Relaxed structures: BaNb4O6

In BaNb4O6, every Nb atom was replaced by V or Sb. Each began in the structure of BaNb4O6, and the atoms and the lattice relaxed within its symmetry.

BaNb4O6 (P4/mmm), relaxed in vdW-DF3-opt2 (Quantum ESPRESSO):
{"group": "P4/mmm", "cell": {"a": 4.188, "c": 8.198}, "sites": [["Ba", "1a", 0, 0, 0], ["Nb", "2e", 0, 0.5, 0.5], ["Nb", "2h", 0.5, 0.5, 0.253], ["O", "1b", 0, 0, 0.5], ["O", "1c", 0.5, 0.5, 0], ["O", "4i", 0, 0.5, 0.2425]]}

BaNb4O6 (P4/mmm), relaxed in LDA (Quantum ESPRESSO):
{"group": "P4/mmm", "cell": {"a": 4.141, "c": 8.103}, "sites": [["Ba", "1a", 0, 0, 0], ["Nb", "2e", 0, 0.5, 0.5], ["Nb", "2h", 0.5, 0.5, 0.2522], ["O", "1b", 0, 0, 0.5], ["O", "1c", 0.5, 0.5, 0], ["O", "4i", 0, 0.5, 0.2422]]}

BaNb4O6 (P4/mmm), relaxed in WC (SIESTA):
{"group": "P4/mmm", "cell": {"a": 4.18, "c": 8.179}, "sites": [["Ba", "1a", 0, 0, 0], ["Nb", "2e", 0, 0.5, 0.5], ["Nb", "2h", 0.5, 0.5, 0.2529], ["O", "1b", 0, 0, 0.5], ["O", "1c", 0.5, 0.5, 0], ["O", "4i", 0, 0.5, 0.2425]]}

BaV4O6 (P4/mmm), relaxed in PBEsol (VASP):
{"group": "P4/mmm", "cell": {"a": 3.892, "c": 7.792}, "sites": [["Ba", "1a", 0, 0, 0], ["O", "1b", 0, 0, 0.5], ["O", "1c", 0.5, 0.5, 0], ["O", "4i", 0, 0.5, 0.2543], ["V", "2e", 0, 0.5, 0.5], ["V", "2h", 0.5, 0.5, 0.2547]]}

BaSb4O6 (P4/mmm), unstable to distortion according to a learned potential, relaxed in PBEsol (VASP):
{"group": "P4/mmm", "cell": {"a": 4.495, "c": 8.606}, "sites": [["Ba", "1a", 0, 0, 0], ["O", "1b", 0, 0, 0.5], ["O", "1c", 0.5, 0.5, 0], ["O", "4i", 0, 0.5, 0.2228], ["Sb", "2e", 0, 0.5, 0.5], ["Sb", "2h", 0.5, 0.5, 0.2306]]}

BaSb4O6 (P4/mmm), unstable to distortion according to a learned potential, relaxed in vdW-DF3-opt2 (Quantum ESPRESSO):
{"group": "P4/mmm", "cell": {"a": 4.545, "c": 8.69}, "sites": [["Ba", "1a", 0, 0, 0], ["O", "1b", 0, 0, 0.5], ["O", "1c", 0.5, 0.5, 0], ["O", "4i", 0, 0.5, 0.2229], ["Sb", "2e", 0, 0.5, 0.5], ["Sb", "2h", 0.5, 0.5, 0.2293]]}

BaSb4O6 (P4/mmm), unstable to distortion according to a learned potential, relaxed in LDA (Quantum ESPRESSO):
{"group": "P4/mmm", "cell": {"a": 4.475, "c": 8.551}, "sites": [["Ba", "1a", 0, 0, 0], ["O", "1b", 0, 0, 0.5], ["O", "1c", 0.5, 0.5, 0], ["O", "4i", 0, 0.5, 0.2219], ["Sb", "2e", 0, 0.5, 0.5], ["Sb", "2h", 0.5, 0.5, 0.2302]]}

BaSb4O6 (P4/mmm), unstable to distortion according to a learned potential, relaxed in WC (SIESTA):
{"group": "P4/mmm", "cell": {"a": 4.56, "c": 8.69}, "sites": [["Ba", "1a", 0, 0, 0], ["O", "1b", 0, 0, 0.5], ["O", "1c", 0.5, 0.5, 0], ["O", "4i", 0, 0.5, 0.2236], ["Sb", "2e", 0, 0.5, 0.5], ["Sb", "2h", 0.5, 0.5, 0.2311]]}

BaV4O6 (P4/mmm), held on the lattice of BaNb4O6, spin-polarized, relaxed in r2SCAN (VASP) (doubtful):
{"group": "P4/mmm", "cell": {"a": 4.191, "c": 8.215}, "sites": [["Ba", "1a", 0, 0, 0], ["O", "1b", 0, 0, 0.5], ["O", "1c", 0.5, 0.5, 0], ["O", "4i", 0, 0.5, 0.2626], ["V", "2e", 0, 0.5, 0.5], ["V", "2h", 0.5, 0.5, 0.2484]]}

BaV4O6 (P4/mmm), held on the lattice of BaNb4O6, spin-polarized, relaxed in PBEsol (VASP) (doubtful):
{"group": "P4/mmm", "cell": {"a": 4.165, "c": 8.152}, "sites": [["Ba", "1a", 0, 0, 0], ["O", "1b", 0, 0, 0.5], ["O", "1c", 0.5, 0.5, 0], ["O", "4i", 0, 0.5, 0.2637], ["V", "2e", 0, 0.5, 0.5], ["V", "2h", 0.5, 0.5, 0.2545]]}
